Relaxed structures: BeHgS2

In BeHgS2, one Be atom in 8 was replaced by Zn or Ag. All runs used one cell of 32 atoms, in which the atoms and the lattice relaxed.

BeHgS2 (I-42d), relaxed in r2SCAN (VASP):
{"group": "I-42d", "cell": {"a": 5.488, "c": 10.242}, "sites": [["Be", "4b", 0, 0, 0.5], ["Hg", "4a", 0, 0, 0], ["S", "8d", 0.1815, 0.75, 0.625]]}

BeHgS2 (I-42d), relaxed in PBEsol (Quantum ESPRESSO):
{"group": "I-42d", "cell": {"a": 5.43, "c": 10.2}, "sites": [["Be", "4b", 0, 0, 0.5], ["Hg", "4a", 0, 0, 0], ["S", "8d", 0.1821, 0.75, 0.625]]}

Zn substituting for Be in BeHgS2 (I-42d), 1 in 8, relaxed in r2SCAN (VASP):
{"group": "I-4", "cell": {"a": 7.792, "c": 20.736}, "sites": [["Be", "2a", 0, 0, 0], ["Be", "2b", 0, 0, 0.5], ["Be", "2c", 0, 0.5, 0.25], ["Be", "8g", 0.2446, 0.253, 0.3772], ["Hg", "4e", 0, 0, 0.2482], ["Hg", "4f", 0, 0.5, 0.5045], ["Hg", "8g", 0.2451, 0.2533, 0.1229], ["S", "8g", 0.0334, 0.22, 0.4403], ["S", "8g", 0.034, 0.7318, 0.6818], ["S", "8g", 0.0345, 0.7153, 0.1873], ["S", "8g", 0.0347, 0.2131, 0.9369], ["Zn", "2d", 0, 0.5, 0.75]]}

Zn substituting for Be in BeHgS2 (I-42d), 1 in 8, relaxed in PBEsol (Quantum ESPRESSO):
{"group": "I-4", "cell": {"a": 7.711, "c": 20.647}, "sites": [["Be", "2a", 0, 0, 0], ["Be", "2b", 0, 0, 0.5], ["Be", "2c", 0, 0.5, 0.25], ["Be", "8g", 0.2448, 0.2535, 0.3772], ["Hg", "4e", 0, 0, 0.2483], ["Hg", "4f", 0, 0.5, 0.5046], ["Hg", "8g", 0.2451, 0.2534, 0.1228], ["S", "8g", 0.0332, 0.2204, 0.4403], ["S", "8g", 0.0338, 0.7324, 0.6816], ["S", "8g", 0.0341, 0.7156, 0.1873], ["S", "8g", 0.0344, 0.2132, 0.9369], ["Zn", "2d", 0, 0.5, 0.75]]}

Ag substituting for Be in BeHgS2 (I-42d), 1 in 8, spin-polarized, relaxed in r2SCAN (VASP):
{"group": "I-4", "cell": {"a": 7.768, "c": 21.11}, "sites": [["Ag", "2d", 0, 0.5, 0.75], ["Be", "2a", 0, 0, 0], ["Be", "2b", 0, 0, 0.5], ["Be", "2c", 0, 0.5, 0.25], ["Be", "8g", 0.2411, 0.2544, 0.379], ["Hg", "4e", 0, 0, 0.2499], ["Hg", "4f", 0, 0.5, 0.508], ["Hg", "8g", 0.2402, 0.2552, 0.1219], ["S", "8g", 0.0324, 0.2239, 0.4424], ["S", "8g", 0.0325, 0.7415, 0.6766], ["S", "8g", 0.0352, 0.2108, 0.9366], ["S", "8g", 0.0357, 0.7164, 0.1878]]}

Ag substituting for Be in BeHgS2 (I-42d), 1 in 8, spin-polarized, relaxed in PBEsol (Quantum ESPRESSO):
{"group": "I-4", "cell": {"a": 7.687, "c": 21.001}, "sites": [["Ag", "2d", 0, 0.5, 0.75], ["Be", "2a", 0, 0, 0], ["Be", "2b", 0, 0, 0.5], ["Be", "2c", 0, 0.5, 0.25], ["Be", "8g", 0.2416, 0.2551, 0.3788], ["Hg", "4e", 0, 0, 0.2502], ["Hg", "4f", 0, 0.5, 0.5078], ["Hg", "8g", 0.2406, 0.2554, 0.1218], ["S", "8g", 0.0323, 0.741, 0.6768], ["S", "8g", 0.0328, 0.2241, 0.4424], ["S", "8g", 0.0347, 0.2109, 0.9364], ["S", "8g", 0.0352, 0.7169, 0.1878]]}
